Relaxed structures: Be5Zn5S8Te2

One point defect at a time was put into Be5Zn5S8Te2: Zn-on-Be antisite (site 3 of 5); Te interstitial. The perfect cell has 40 atoms. Its lattice was held, and the atoms relaxed.

Be5Zn5S8Te2 (Cm), relaxed in HSE06:
{"group": "Cm", "cell": {"a": 26.843, "b": 3.726, "c": 7.505, "beta": 98.08}, "sites": [["Be", "2a", 0.0051, 0.5, 0.7479], ["Be", "2a", 0.0056, 0.5, 0.2574], ["Be", "2a", 0.0948, 0, 0.5476], ["Be", "2a", 0.1838, 0.5, 0.8331], ["Be", "2a", 0.1839, 0.5, 0.3509], ["S", "2a", 0.0436, 0.5, 0.0214], ["S", "2a", 0.0506, 0.5, 0.5256], ["S", "2a", 0.1416, 0, 0.8025], ["S", "2a", 0.1416, 0, 0.3392], ["S", "2a", 0.3572, 0, 0.4253], ["S", "2a", 0.3586, 0, 0.9327], ["S", "2a", 0.463, 0.5, 0.7278], ["S", "2a", 0.4638, 0.5, 0.2356], ["Te", "2a", 0.2363, 0.5, 0.1179], ["Te", "2a", 0.2415, 0.5, 0.6213], ["Zn", "2a", 0.0953, 0, 0.0475], ["Zn", "2a", 0.304, 0, 0.1505], ["Zn", "2a", 0.3078, 0, 0.6552], ["Zn", "2a", 0.4099, 0.5, 0.4532], ["Zn", "2a", 0.4119, 0.5, 0.9573]]}

A neutral Zn-on-Be antisite (site 3 of 5) in Be5Zn5S8Te2 (Cm), 40-atom cell, relaxed in HSE06:
40
Lattice="0 7.4523 0 -1.0542 0 7.431 13.4214 -1.8631 -0.0021" pbc="T T T"
Zn 2.329 0.004 0.325
Zn 2.305 3.722 0.319
S 3.718 1.875 0.5
S 3.71 5.576 0.497
Zn 8.312 0.001 1.223
Be 8.356 3.726 1.253
S 9.524 1.983 1.484
S 9.52 5.469 1.485
Be 13.01 -0.004 1.872
Be 13.028 3.731 1.876
S 0.709 0.004 2.024
S 0.687 3.722 2.015
Zn 4.761 1.915 2.567
Zn 4.754 5.537 2.566
Te 6.559 3.727 2.807
Te 6.399 -0.002 2.874
Be 10.438 1.889 3.389
Be 10.436 5.564 3.389
S 11.569 -0.003 3.532
S 11.608 3.729 3.568
Zn 1.846 0.005 4.062
Zn 1.795 3.722 4.056
S 3.192 1.889 4.265
S 3.183 5.563 4.265
Be 7.782 0 4.796
Be 7.797 3.726 4.825
S 8.919 1.86 4.903
S 8.916 5.592 4.902
Be 12.492 -0.005 5.523
Be 12.525 3.731 5.531
S 0.184 0.01 5.689
S 0.159 3.716 5.69
Zn 4.336 1.911 6.296
Zn 4.332 5.541 6.295
Te 6.044 -0.001 6.423
Te 6.169 3.727 6.575
Zn 9.896 1.882 7.049
Zn 9.887 5.57 7.048
S 11.215 -0.004 7.268
S 11.262 3.731 7.259

A neutral Zn-on-Be antisite (site 3 of 5) in Be5Zn5S8Te2 (Cm), 40-atom cell, relaxed in PBEsol:
40
Lattice="0 7.3974 0 -1.0432 0 7.375 13.2759 -1.8494 -0.003" pbc="T T T"
Zn 2.312 0.004 0.322
Zn 2.286 3.694 0.317
S 3.674 1.862 0.495
S 3.667 5.535 0.493
Zn 8.217 0.001 1.207
Be 8.259 3.698 1.239
S 9.419 1.959 1.465
S 9.415 5.438 1.466
Be 12.88 -0.005 1.857
Be 12.894 3.704 1.86
S 0.718 0.004 2.009
S 0.693 3.695 1.998
Zn 4.696 1.903 2.544
Zn 4.69 5.494 2.543
Te 6.316 -0.002 2.848
Te 6.474 3.7 2.787
Be 10.333 1.87 3.364
Be 10.329 5.528 3.364
S 11.451 -0.003 3.506
S 11.487 3.702 3.538
Zn 1.834 0.004 4.031
Zn 1.779 3.694 4.023
S 3.154 1.876 4.232
S 3.146 5.521 4.232
Be 7.695 0 4.764
Be 7.713 3.698 4.795
S 8.823 1.846 4.875
S 8.819 5.552 4.873
Be 12.365 -0.006 5.482
Be 12.399 3.704 5.49
S 0.198 0.01 5.649
S 0.169 3.689 5.651
Zn 4.272 1.9 6.246
Zn 4.269 5.498 6.245
Te 5.957 -0.001 6.375
Te 6.082 3.7 6.526
Zn 9.789 1.866 6.997
Zn 9.778 5.532 6.995
S 11.094 -0.005 7.213
S 11.137 3.704 7.204

A neutral Zn-on-Be antisite (site 3 of 5) in Be5Zn5S8Te2 (Cm), 40-atom cell, relaxed in r2SCAN:
40
Lattice="0 7.4489 0 -1.0506 0 7.4295 13.3648 -1.8622 -0.0038" pbc="T T T"
Zn 2.33 0.004 0.325
Zn 2.307 3.72 0.32
S 3.7 1.874 0.502
S 3.693 5.575 0.499
Zn 8.269 0.001 1.214
Be 8.309 3.724 1.245
S 9.479 1.973 1.472
S 9.476 5.476 1.472
Be 12.969 -0.004 1.869
Be 12.985 3.729 1.872
S 0.728 0.004 2.024
S 0.706 3.721 2.015
Zn 4.731 1.911 2.564
Zn 4.725 5.538 2.563
Te 6.509 3.725 2.806
Te 6.362 -0.001 2.865
Be 10.395 1.885 3.386
Be 10.393 5.564 3.385
S 11.528 -0.003 3.531
S 11.565 3.727 3.564
Zn 1.846 0.004 4.06
Zn 1.798 3.72 4.054
S 3.176 1.887 4.262
S 3.168 5.562 4.262
Be 7.739 0 4.801
Be 7.753 3.724 4.828
S 8.881 1.859 4.913
S 8.879 5.589 4.912
Be 12.451 -0.005 5.524
Be 12.483 3.729 5.532
S 0.205 0.009 5.692
S 0.18 3.715 5.694
Zn 4.299 1.908 6.292
Zn 4.295 5.541 6.291
Te 5.993 -0.001 6.428
Te 6.109 3.725 6.569
Zn 9.855 1.879 7.049
Zn 9.847 5.57 7.048
S 11.164 -0.004 7.265
S 11.207 3.729 7.255

A neutral Te interstitial in Be5Zn5S8Te2 (Cm), 40-atom cell, relaxed in HSE06:
41
Lattice="0 7.4523 0 -1.0542 0 7.431 13.4214 -1.8631 -0.0021" pbc="T T T"
Zn 2.365 0.022 0.238
Zn 2.356 3.643 0.2
S 3.754 5.55 0.315
S 3.816 1.828 0.461
Be 8.591 0.054 1.247
Be 8.47 3.628 1.235
S 9.605 1.885 1.478
S 9.482 5.534 1.463
Be 12.945 -0.005 1.742
S 0.654 3.668 1.845
Be 13.051 3.732 1.817
S 0.672 0.06 1.88
Zn 5.202 5.436 2.037
Zn 4.825 1.748 2.561
Te 6.746 -0.014 2.692
Te 6.676 3.56 2.742
Be 10.474 5.567 3.324
Be 10.517 1.875 3.355
S 11.571 -0.015 3.483
S 11.655 3.735 3.505
Zn 1.554 3.499 3.927
Zn 1.524 0.301 3.986
S 3.197 1.95 4.228
Te 4.219 6.15 4.223
S 1.993 5.584 4.58
Be 7.912 -0.023 4.772
S 8.998 1.875 4.843
Be 7.885 3.731 4.765
S 8.983 5.561 4.847
Be 12.502 3.749 5.502
Be 12.314 0.006 5.561
S 0.011 0.138 5.732
S 0.006 3.623 5.691
Zn 4.437 1.821 6.247
Te 6.403 0.079 6.62
Te 6.316 3.623 6.561
Zn 4.748 5.576 6.637
Zn 9.884 1.918 7.002
Zn 9.828 5.534 7.032
S 11.057 -0.011 7.239
S 11.243 3.743 7.23

A neutral Te interstitial in Be5Zn5S8Te2 (Cm), 40-atom cell, relaxed in PBEsol:
41
Lattice="0 7.3974 0 -1.0432 0 7.375 13.2759 -1.8494 -0.003" pbc="T T T"
Zn 2.342 0.03 0.237
Zn 2.334 3.605 0.194
S 3.684 5.51 0.283
S 3.776 1.814 0.459
Be 8.514 0.048 1.236
Be 8.371 3.6 1.224
S 9.378 5.486 1.446
S 9.508 1.876 1.464
Be 12.812 -0.006 1.733
S 0.664 3.639 1.826
Be 12.931 3.706 1.807
S 0.686 0.061 1.87
Zn 5.126 5.381 1.983
Zn 4.758 1.718 2.541
Te 6.659 -0.026 2.667
Te 6.579 3.522 2.723
Be 10.415 1.869 3.335
Be 10.37 5.522 3.301
S 11.45 -0.015 3.457
S 11.546 3.71 3.481
Zn 1.544 3.466 3.893
Zn 1.527 0.303 3.96
S 3.17 1.937 4.2
Te 4.176 6.124 4.171
S 1.939 5.532 4.577
Be 7.826 -0.016 4.741
Be 7.789 3.71 4.734
S 8.898 1.869 4.815
S 8.884 5.523 4.818
Be 12.167 0.006 5.518
Be 12.404 3.726 5.46
S 0.013 3.587 5.649
S 0.024 0.151 5.692
Zn 4.374 1.807 6.197
Te 6.22 3.598 6.512
Te 6.317 0.088 6.574
Zn 4.677 5.545 6.592
Zn 9.781 1.915 6.95
Zn 9.721 5.484 6.978
S 10.923 -0.013 7.189
S 11.135 3.719 7.174

A neutral Te interstitial in Be5Zn5S8Te2 (Cm), 40-atom cell, relaxed in r2SCAN:
41
Lattice="0 7.4489 0 -1.0506 0 7.4295 13.3648 -1.8622 -0.0038" pbc="T T T"
Zn 2.364 0.027 0.245
Zn 2.354 3.637 0.207
S 3.727 5.55 0.295
S 3.801 1.829 0.469
Be 8.55 0.055 1.238
Be 8.43 3.627 1.226
S 9.57 1.887 1.467
S 9.445 5.531 1.454
Be 12.902 -0.009 1.738
S 0.672 3.657 1.85
Be 13.018 3.73 1.823
S 0.696 0.064 1.888
Zn 5.186 5.445 1.997
Zn 4.796 1.758 2.564
Te 6.705 -0.006 2.693
Te 6.631 3.567 2.734
Be 10.435 5.564 3.324
Be 10.478 1.875 3.353
S 11.529 -0.017 3.484
S 11.62 3.733 3.509
Zn 1.538 3.472 3.938
Zn 1.53 0.307 3.997
S 3.19 1.953 4.238
Te 4.182 6.124 4.184
S 1.951 5.564 4.542
Be 7.875 -0.02 4.778
Be 7.842 3.733 4.765
S 8.964 1.879 4.854
S 8.947 5.559 4.859
Be 12.463 3.747 5.51
Be 12.264 0 5.571
S 0.03 0.143 5.743
S 0.013 3.607 5.707
Zn 4.406 1.832 6.253
Te 6.347 0.083 6.614
Te 6.262 3.633 6.554
Zn 4.702 5.584 6.604
Zn 9.851 1.919 7.002
Zn 9.788 5.525 7.033
S 10.997 -0.016 7.239
S 11.196 3.741 7.234
